Relaxed structures: TiRh4Al3

One point defect at a time was put into TiRh4Al3: Al vacancy (site 2 of 3); Al vacancy (site 3 of 3). The perfect cell has 32 atoms. Its lattice was held, and the atoms relaxed.

A neutral Al vacancy (site 2 of 3) in TiRh4Al3 (P4/mmm), 32-atom cell, relaxed in r2SCAN:
{"group": "I4/mmm", "cell": {"a": 8.498, "c": 12.061}, "sites": [["Al", "2b", 0, 0, 0.5], ["Al", "4c", 0, 0.5, 0], ["Al", "4d", 0, 0.5, 0.25], ["Al", "4e", 0, 0, 0.247], ["Al", "8f", 0.25, 0.25, 0.25], ["Rh", "16n", 0, 0.2491, 0.3745], ["Rh", "16n", 0, 0.2504, 0.1274], ["Ti", "8h", 0.2443, 0.2443, 0]]}

A neutral Al vacancy (site 2 of 3) in TiRh4Al3 (P4/mmm), 32-atom cell, relaxed in PBEsol:
{"group": "I4/mmm", "cell": {"a": 8.473, "c": 12.022}, "sites": [["Al", "2b", 0, 0, 0.5], ["Al", "4c", 0, 0.5, 0], ["Al", "4d", 0, 0.5, 0.25], ["Al", "4e", 0, 0, 0.2467], ["Al", "8f", 0.25, 0.25, 0.25], ["Rh", "16n", 0, 0.2491, 0.3745], ["Rh", "16n", 0, 0.25, 0.1269], ["Ti", "8h", 0.2445, 0.2445, 0]]}

A neutral Al vacancy (site 2 of 3) in TiRh4Al3 (P4/mmm), 32-atom cell, relaxed in r2SCAN+rVV10:
{"group": "I4/mmm", "cell": {"a": 8.479, "c": 12.031}, "sites": [["Al", "2b", 0, 0, 0.5], ["Al", "4c", 0, 0.5, 0], ["Al", "4d", 0, 0.5, 0.25], ["Al", "4e", 0, 0, 0.247], ["Al", "8f", 0.25, 0.25, 0.25], ["Rh", "16n", 0, 0.2491, 0.3745], ["Rh", "16n", 0, 0.2501, 0.1273], ["Ti", "8h", 0.2443, 0.2443, 0]]}

A neutral Al vacancy (site 3 of 3) in TiRh4Al3 (P4/mmm), 32-atom cell, relaxed in r2SCAN:
{"group": "I4/mmm", "cell": {"a": 8.498, "c": 12.061}, "sites": [["Al", "2b", 0, 0, 0.5], ["Al", "4c", 0, 0.5, 0], ["Al", "4d", 0, 0.5, 0.25], ["Al", "4e", 0, 0, 0.2447], ["Al", "8h", 0.2454, 0.2454, 0], ["Rh", "16n", 0, 0.2483, 0.3773], ["Rh", "16n", 0, 0.2529, 0.1245], ["Ti", "8f", 0.25, 0.25, 0.25]]}

A neutral Al vacancy (site 3 of 3) in TiRh4Al3 (P4/mmm), 32-atom cell, relaxed in PBEsol:
{"group": "I4/mmm", "cell": {"a": 8.473, "c": 12.022}, "sites": [["Al", "2b", 0, 0, 0.5], ["Al", "4c", 0, 0.5, 0], ["Al", "4d", 0, 0.5, 0.25], ["Al", "4e", 0, 0, 0.2444], ["Al", "8h", 0.2451, 0.2451, 0], ["Rh", "16n", 0, 0.2483, 0.3772], ["Rh", "16n", 0, 0.2526, 0.1245], ["Ti", "8f", 0.25, 0.25, 0.25]]}

A neutral Al vacancy (site 3 of 3) in TiRh4Al3 (P4/mmm), 32-atom cell, relaxed in r2SCAN+rVV10:
{"group": "I4/mmm", "cell": {"a": 8.479, "c": 12.031}, "sites": [["Al", "2b", 0, 0, 0.5], ["Al", "4c", 0, 0.5, 0], ["Al", "4d", 0, 0.5, 0.25], ["Al", "4e", 0, 0, 0.2447], ["Al", "8h", 0.2454, 0.2454, 0], ["Rh", "16n", 0, 0.2484, 0.3773], ["Rh", "16n", 0, 0.2526, 0.1244], ["Ti", "8f", 0.25, 0.25, 0.25]]}
